Ca2Al3GaB4O14 (R3)

Ca2Al3GaB4O14 was built from CaAl2B2O7 (R-3c) by replacing 25% of the Al by Ga in an ordered pattern.

We optimised the atoms and lattice with plane-wave r2SCAN in VASP, keeping the symmetry. We then ran the hybrid HSE06 (VASP) on the result. For comparison we relaxed it with PBEsol (VASP).

Computing times, on virtual CPUs of a shared Intel Xeon server
Method | k-points | One run
r2SCAN (VASP) | 5×5×5 | 3.5 min on 8 CPUs
PBEsol (VASP) | 5×5×5 | 3.7 min on 4 CPUs
SCAN (VASP) | 5×5×5 | 22 min on 2 CPUs
HSE06 (VASP) | 3×3×3 | 12 min on 16 CPUs
One run is the wall time to compute the 24-atom cell from scratch, at fixed geometry with those k-points, plus any analysis of its bands, orbitals and charges, which differs between methods.

Band gap (eV): r2SCAN gives 5.19, HSE06 gives 6.36, PBEsol gives 4.59
Formation energy (eV/atom): r2SCAN gives −2.977, PBEsol gives −2.792
Volume per atom (Å³): r2SCAN gives 13.26, PBEsol gives 13.25
Harmonic-mean electron mass (m_e): r2SCAN gives 0.592, PBEsol gives 0.598

In r2SCAN the gap is direct; the valence edge is mainly O p; the conduction edge is mainly O s and Ga s.

At 0 K, the machine-learned potential MACE-MPA-0 finds no imaginary vibration at the zone centre.

data_Ca2Al3GaB4O14
_symmetry_space_group_name_H-M 'R3'
_symmetry_Int_Tables_number 146
_cell_length_a 4.843
_cell_length_b 4.843
_cell_length_c 47.021
_cell_angle_alpha 90
_cell_angle_beta 90
_cell_angle_gamma 120
loop_
_atom_site_label
_atom_site_fract_x
_atom_site_fract_y
_atom_site_fract_z
B1 0 0 0.6336
B2 0 0 0.365
B3 0 0 0.866
B4 0 0 0.1351
O1 0 0 0.7515
O2 0 0 0.2498
O3 0.3646 0.0722 0.1983
O4 0.3021 0.2611 0.1361
O5 0.0733 0.3643 0.3012
O6 0.0411 0.6482 0.0307
Ga1 0 0 0.7143
Al1 0 0 0.2855
Al2 0 0 0.7871
Al3 0 0 0.2141
Ca1 0 0 0.5006
Ca2 0 0 0.9987